InAuSe (P4/mmm)

InAuSe was derived from InCuO (Cmme; itself made from Cu2O by substitution) by replacing Cu by Na, then replacing O by Se, then replacing Na by Au.

Method
PBE: plane-wave DFT (GPAW), gave the structure
SevenNet-l3i5: machine-learned potential, relaxed for itself

Computing times, on virtual CPUs of a shared server
Method | k-points | One run
PBE (GPAW) | 9×9×7 | 49 s on 2 CPUs
r2SCAN (VASP) | 9×9×7 | not given
SevenNet-l3i5 | n/a | under 1 s on 1 CPU
One run is the wall time to compute the 3-atom cell from scratch, at fixed geometry with those k-points, plus any analysis of its bands, orbitals and charges, which differs between methods.

The cell's proportions changed by 24% as it relaxed. A machine-learned potential finds that this structure, once disturbed, distorts and gains at least 282 meV per atom. The density of states is a broadened average over interpolated bands, and can be 20% or more from the value at the Fermi level itself. The Fermi velocity is from interpolated bands, which at times puts it 10 to 20% too low.

Properties
Property | PBE | SevenNet-l3i5
Formation energy (eV/atom) | 0.104 | 0.092
Volume per atom (Å³) | 28.92 | 30.22
Density of states at E_F (states/eV per atom) | 0.51 | n/a
Mean Fermi velocity (10⁵ m/s) | 6.4 | n/a

It has no band gap in PBE. With 13×13×9 k-points in place of 9×9×7, PBE gives a mean Fermi velocity of 7.4 × 10⁵ m/s.

Stability
At 0 K, SevenNet-l3i5 finds it unstable, with imaginary vibration at the zone centre (down to 30i cm⁻¹). In PBE it is unstable against its elements.

Structure
The crystal is tetragonal (P4/mmm). Its primitive cell in extended XYZ format, in Å:
3
Lattice="3.7441 0 0 0 0 3.7441 0 -6.1886 0" pbc="T T T"
Se 0 -3.094 1.872
Au 1.872 -3.094 0
In 0 0 1.872